Y3ScIn4Al4N12 (P3m1)

Y3ScIn4Al4N12 was built from ScInAlN3 (P3m1; itself made from ScN by substitution) by replacing 75% of the Sc by Y in an ordered pattern.

The DFT code relaxed the cell in PBEsol, with the DFT code's soft PAW datasets, plane waves to 420 eV, Gaussian smearing of 0.02 eV. That geometry also served for the hybrid PBE0+D3(BJ).

Computing times, on virtual CPUs of a shared Intel Xeon (Granite Rapids) server
Method | k-points | One run
PBEsol | 4×4×3 | 1.8 min on 1 CPU
r2SCAN | 4×4×3 | 67 s on 1 CPU
PBE0+D3(BJ) | 2×2×2 | 2.6 min on 1 CPU
One run is the wall time to compute the 24-atom cell from scratch, at fixed geometry with those k-points, plus any analysis of its bands, orbitals and charges, which differs between methods.

The PBE0+D3(BJ) k-mesh misses a band edge, which was reached by a step of 0.18 eV along the PBEsol bands.

data_Y3ScIn4Al4N12
_symmetry_space_group_name_H-M 'P3m1'
_symmetry_Int_Tables_number 156
_cell_length_a 6.414
_cell_length_b 6.414
_cell_length_c 7.741
_cell_angle_alpha 90
_cell_angle_beta 90
_cell_angle_gamma 120
loop_
_atom_site_label
_atom_site_fract_x
_atom_site_fract_y
_atom_site_fract_z
N1 0.3206 0.1603 0.1458
N2 0.3333 0.6667 0.1421
N3 0.1626 0.3253 0.4991
N4 0.6667 0.3333 0.5049
N5 0.5006 0.0012 0.8604
N6 0 0 0.8576
Al1 0.1636 0.3273 0.0007
Al2 0.6667 0.3333 0.9906
Y1 0.5 0.0001 0.3219
Sc1 0 0 0.324
In1 0.3317 0.1659 0.6735
In2 0.3333 0.6667 0.6767

Band gap (eV): PBEsol gives 1.51, PBE0+D3(BJ) gives 3.39
Formation energy (eV/atom): PBEsol gives −0.866
Volume per atom (Å³): PBEsol gives 11.49
Bulk modulus (GPa): PBEsol gives 194

In PBEsol the gap is indirect; the valence edge is mainly N p; the conduction edge is mainly Y d and Sc d.

At 0 K, PBEsol finds no imaginary vibration at the zone centre. Its PBEsol energy of mixing from ScInAlN3 and YInAlN3 in the P3m1 structure is +7 meV/atom.